Relaxed structures: Mo2S3Se

In Mo2S3Se, one Se atom in 6 (site 1 of 2) was replaced by P, As or I. All runs used one cell of 36 atoms, in which the atoms and the lattice relaxed.

P substituting for Se (site 1 of 2) in Mo2S3Se (R3m), 1 in 6, spin-polarized, relaxed in r2SCAN+D3(BJ):
36
Lattice="0 5.5564 0.0001 -4.812 2.7782 0.0003 -1.6052 0.9268 24.5333" pbc="T T T"
S -1.604 0.926 1.488
S -3.208 3.704 1.488
S -4.812 6.482 1.488
S -3.208 1.852 4.468
S -4.812 4.631 4.469
S -1.604 4.631 4.468
Mo -1.604 0.926 5.995
Mo -3.208 3.704 5.995
Mo -4.812 6.483 5.995
Se -3.208 1.852 7.694
Se -4.812 4.63 7.694
Se -1.604 4.63 7.694
S -4.811 2.779 10.837
S -1.606 2.779 10.837
S -3.209 5.555 10.837
Mo -4.813 4.631 12.38
Mo -1.604 4.631 12.38
Mo -3.209 7.408 12.38
S -4.805 2.783 13.919
S -1.612 2.783 13.919
S -3.209 5.548 13.919
Se -1.605 0.927 16.792
Se -4.813 6.483 16.792
P -3.209 3.705 16.923
Mo -4.79 2.792 18.479
Mo -1.628 2.792 18.479
Mo -3.209 5.53 18.479
S -1.605 0.926 19.981
S -3.209 3.705 20.023
S -4.813 6.483 19.981
S -4.814 4.632 22.944
S -1.604 4.632 22.943
S -3.209 7.408 22.944
Mo -1.605 0.927 24.484
Mo -3.209 3.705 24.482
Mo -4.813 6.483 24.484

P substituting for Se (site 1 of 2) in Mo2S3Se (R3m), 1 in 6, spin-polarized, relaxed in rVV10 (doubtful: it relaxed to a cell whose proportions differ from the given one's by over 8%):
36
Lattice="0 5.6389 0.0001 -4.8834 2.8194 0.0003 -1.6289 0.9405 24.7612" pbc="T T T"
S -1.628 0.94 1.525
S -3.255 3.759 1.525
S -4.884 6.579 1.525
S -3.256 1.88 4.492
S -4.884 4.699 4.493
S -1.628 4.699 4.492
Mo -1.628 0.94 6.039
Mo -3.256 3.759 6.039
Mo -4.884 6.579 6.039
Se -3.256 1.88 7.773
Se -4.884 4.699 7.773
Se -1.628 4.699 7.773
S -4.883 2.82 10.903
S -1.629 2.82 10.903
S -3.256 5.638 10.903
Mo -4.885 4.7 12.467
Mo -1.627 4.7 12.467
Mo -3.256 7.518 12.467
S -4.877 2.823 14.03
S -1.635 2.823 14.03
S -3.256 5.631 14.03
Se -1.629 0.94 16.949
Se -4.884 6.579 16.949
P -3.256 3.76 17.083
Mo -4.859 2.834 18.673
Mo -1.653 2.834 18.673
Mo -3.256 5.611 18.673
S -1.629 0.94 20.198
S -3.256 3.76 20.241
S -4.884 6.579 20.198
S -4.886 4.7 23.164
S -1.628 4.7 23.164
S -3.257 7.518 23.164
Mo -1.629 0.941 24.727
Mo -3.257 3.76 24.726
Mo -4.885 6.579 24.727

As substituting for Se (site 1 of 2) in Mo2S3Se (R3m), 1 in 6, spin-polarized, relaxed in r2SCAN+D3(BJ):
36
Lattice="0 5.559 0.0001 -4.8142 2.7795 0.0003 -1.606 0.9272 24.6252" pbc="T T T"
S -1.605 0.927 1.504
S -3.209 3.706 1.504
S -4.814 6.485 1.504
S -3.21 1.853 4.478
S -4.815 4.633 4.479
S -1.605 4.633 4.478
Mo -1.605 0.927 6.003
Mo -3.21 3.706 6.004
Mo -4.815 6.486 6.004
Se -3.21 1.853 7.702
Se -4.815 4.633 7.703
Se -1.605 4.633 7.702
S -4.815 2.78 10.841
S -1.606 2.78 10.841
S -3.21 5.559 10.841
Mo -3.21 1.854 12.382
Mo -4.815 4.633 12.382
Mo -1.606 4.633 12.382
S -4.813 2.781 13.923
S -1.608 2.781 13.922
S -3.21 5.557 13.923
Se -1.606 0.927 16.912
As -3.21 3.706 16.885
Se -4.815 6.486 16.913
Mo -4.808 2.784 18.612
Mo -1.612 2.784 18.611
Mo -3.21 5.551 18.612
S -1.605 0.927 20.122
S -3.21 3.706 20.119
S -4.815 6.486 20.122
S -3.211 1.854 23.053
S -4.816 4.633 23.053
S -1.606 4.633 23.053
Mo -1.606 0.927 24.592
Mo -3.211 3.707 24.592
Mo -4.816 6.486 24.592

As substituting for Se (site 1 of 2) in Mo2S3Se (R3m), 1 in 6, spin-polarized, relaxed in rVV10 (doubtful: it relaxed to a cell whose proportions differ from the given one's by over 8%):
36
Lattice="0 5.6429 0.0002 -4.8869 2.8215 0.0003 -1.6303 0.9412 24.8305" pbc="T T T"
S -1.629 0.941 1.537
S -3.258 3.762 1.537
S -4.887 6.583 1.537
S -3.259 1.881 4.499
S -4.887 4.703 4.499
S -1.63 4.703 4.499
Mo -1.629 0.941 6.044
Mo -3.258 3.762 6.044
Mo -4.887 6.584 6.044
Se -3.258 1.881 7.777
Se -4.887 4.703 7.777
Se -1.629 4.703 7.777
S -4.887 2.822 10.905
S -1.63 2.822 10.905
S -3.259 5.643 10.905
Mo -3.258 1.882 12.468
Mo -4.887 4.703 12.468
Mo -1.63 4.703 12.468
S -4.885 2.823 14.031
S -1.631 2.823 14.031
S -3.258 5.641 14.031
Se -1.63 0.941 17.049
As -3.259 3.762 17.014
Se -4.888 6.584 17.049
Mo -4.881 2.826 18.784
Mo -1.637 2.826 18.783
Mo -3.259 5.635 18.784
S -1.63 0.941 20.316
S -3.259 3.762 20.31
S -4.888 6.584 20.316
S -3.26 1.882 23.246
S -4.888 4.703 23.247
S -1.631 4.703 23.246
Mo -1.63 0.941 24.808
Mo -3.259 3.763 24.808
Mo -4.888 6.584 24.808

I substituting for Se (site 1 of 2) in Mo2S3Se (R3m), 1 in 6, spin-polarized, relaxed in r2SCAN+D3(BJ):
36
Lattice="0 5.5616 -0.0001 -4.8165 2.7808 -0.0002 -1.6046 0.9264 25.1587" pbc="T T T"
Mo -4.817 2.781 0.042
Mo -1.606 2.781 0.044
Mo -3.211 5.562 0.042
S -3.212 3.708 1.583
S -4.816 6.489 1.583
S -1.606 6.488 1.583
S -3.211 1.854 4.596
S -4.817 4.635 4.596
S -1.605 4.635 4.596
Mo -1.606 0.927 6.124
Mo -3.211 3.708 6.124
Mo -4.817 6.489 6.124
Se -3.211 1.854 7.821
Se -4.817 4.635 7.821
Se -1.606 4.635 7.821
S -1.604 2.78 10.967
S -3.21 5.563 10.967
S -4.817 8.341 10.967
Mo -3.211 1.856 12.505
Mo -4.814 4.633 12.505
Mo -1.607 4.633 12.505
S -1.6 2.777 14.043
S -3.211 5.568 14.042
S -4.821 8.339 14.042
I -3.21 3.707 17.084
Se -1.604 0.926 17.402
Se -4.815 6.488 17.401
Mo -1.557 2.753 19.131
Mo -3.21 5.616 19.131
Mo -4.863 8.315 19.131
S -3.21 3.707 20.596
S -1.605 0.926 20.678
S -4.816 6.488 20.678
S -3.21 1.855 23.662
S -4.815 4.634 23.662
S -1.606 4.634 23.662

I substituting for Se (site 1 of 2) in Mo2S3Se (R3m), 1 in 6, spin-polarized, relaxed in rVV10 (doubtful: it relaxed to a cell whose proportions differ from the given one's by over 8%):
36
Lattice="0 5.6467 -0.0002 -4.8902 2.8234 -0.0003 -1.6288 0.9404 25.3022" pbc="T T T"
Mo -4.891 2.824 0.044
Mo -1.63 2.824 0.046
Mo -3.261 5.647 0.044
S -3.261 3.765 1.607
S -4.89 6.588 1.606
S -1.631 6.587 1.607
S -3.26 1.882 4.6
S -4.89 4.706 4.6
S -1.63 4.706 4.6
Mo -1.63 0.941 6.149
Mo -3.26 3.764 6.148
Mo -4.89 6.588 6.148
Se -3.26 1.882 7.879
Se -4.89 4.706 7.879
Se -1.63 4.706 7.879
S -1.628 2.822 11.013
S -3.259 5.648 11.012
S -4.891 8.469 11.012
Mo -3.259 1.884 12.573
Mo -4.887 4.704 12.573
Mo -1.631 4.704 12.573
S -1.623 2.819 14.133
S -3.259 5.653 14.133
S -4.896 8.466 14.133
I -3.259 3.764 17.164
Se -1.629 0.94 17.488
Se -4.889 6.587 17.488
Mo -1.578 2.793 19.254
Mo -3.259 5.704 19.254
Mo -4.939 8.44 19.254
S -3.259 3.764 20.733
S -1.629 0.94 20.824
S -4.889 6.587 20.824
S -3.259 1.883 23.785
S -4.888 4.704 23.785
S -1.63 4.704 23.785
